Relaxed structures: PbSn2S2Se

Superlattices of PbSn2S2Se and PbSn2S2Te were built with (001) interfaces. Each has n planes of Se and then n of Te, and n was varied. Indices refer to the conventional cell of the ordered crystal (Cmc21). On the tetragonal axes of the simpler crystal in which S and Se aren't told apart, (001) is of the type {110}. Each stands free: its atoms and lattice relaxed, so the two kinds of layer share one in-plane lattice. The two pure crystals are given unstrained, in the same structure.

PbSn2S2Se (Cmc21), relaxed in r2SCAN (VASP):
{"group": "Cmc2_1", "cell": {"a": 17.914, "b": 6.159, "c": 6.08}, "sites": [["Pb", "4a", 0, 0.2479, 0.0014], ["S", "8b", 0.1659, 0.1912, 0.9615], ["Se", "4a", 0, 0.2509, 0.497], ["Sn", "8b", 0.1663, 0.2276, 0.5264]]}

Pb2Sn4S4TeSe (Cm), 1 + 1 superlattice, relaxed in PBEsol (VASP):
{"group": "Cm", "cell": {"a": 6.119, "b": 17.77, "c": 6.078, "beta": 90.02}, "sites": [["Pb", "2a", 0.2511, 0, 0.9886], ["Pb", "2a", 0.259, 0.5, 0.5031], ["S", "4b", 0.2042, 0.1689, 0.9705], ["S", "4b", 0.2888, 0.3333, 0.4692], ["Se", "2a", 0.2541, 0.5, 0.9927], ["Sn", "4b", 0.2215, 0.1745, 0.5267], ["Sn", "4b", 0.273, 0.3326, 0.0238], ["Te", "2a", 0.2609, 0, 0.4836]]}

Pb2Sn4S4TeSe (Cm), 2 + 2 superlattice, relaxed in r2SCAN (VASP):
{"group": "Cm", "cell": {"a": 6.331, "b": 18.177, "c": 12.42, "beta": 90.1}, "sites": [["Pb", "2a", 0.2326, 0, 0.4945], ["Pb", "2a", 0.25, 0, 0.008], ["Pb", "2a", 0.2618, 0.5, 0.2458], ["Pb", "2a", 0.2644, 0.5, 0.7587], ["S", "4b", 0.1827, 0.1621, 0.5197], ["S", "4b", 0.1845, 0.1621, 0.022], ["S", "4b", 0.3139, 0.338, 0.7733], ["S", "4b", 0.3186, 0.3371, 0.2684], ["Se", "2a", 0.2476, 0, 0.2536], ["Se", "2a", 0.2496, 0.5, 0.0053], ["Sn", "4b", 0.2156, 0.1691, 0.7317], ["Sn", "4b", 0.2213, 0.1635, 0.2329], ["Sn", "4b", 0.2809, 0.3308, 0.4795], ["Sn", "4b", 0.2818, 0.3369, 0.9849], ["Te", "2a", 0.2296, 0.5, 0.5049], ["Te", "2a", 0.2658, 0, 0.7556]]}

Pb2Sn4S4TeSe (Cm), 2 + 2 superlattice, relaxed in PBEsol (VASP):
{"group": "Cm", "cell": {"a": 6.128, "b": 17.75, "c": 12.131, "beta": 90.07}, "sites": [["Pb", "2a", 0.2415, 0, 0.761], ["Pb", "2a", 0.2488, 0, 0.2469], ["Pb", "2a", 0.2503, 0.5, 0.008], ["Pb", "2a", 0.2598, 0.5, 0.4936], ["S", "4b", 0.2057, 0.1684, 0.2628], ["S", "4b", 0.2085, 0.1669, 0.7671], ["S", "4b", 0.2926, 0.3316, 0.0154], ["S", "4b", 0.2929, 0.3332, 0.5133], ["Se", "2a", 0.2485, 0.5, 0.2538], ["Se", "2a", 0.2502, 0, 0.007], ["Sn", "4b", 0.2236, 0.1733, 0.4856], ["Sn", "4b", 0.2245, 0.1689, 0.9903], ["Sn", "4b", 0.2739, 0.3311, 0.2379], ["Sn", "4b", 0.2781, 0.3268, 0.737], ["Te", "2a", 0.24, 0.5, 0.7552], ["Te", "2a", 0.2615, 0, 0.5073]]}

PbSn2S2Te (Cmc21), relaxed in PBEsol (VASP):
{"group": "Cmc2_1", "cell": {"a": 17.918, "b": 6.267, "c": 6.203}, "sites": [["Pb", "4a", 0, 0.2396, 0.9891], ["S", "8b", 0.1664, 0.1991, 0.9666], ["Sn", "8b", 0.1727, 0.2169, 0.5343], ["Te", "4a", 0, 0.2604, 0.4833]]}
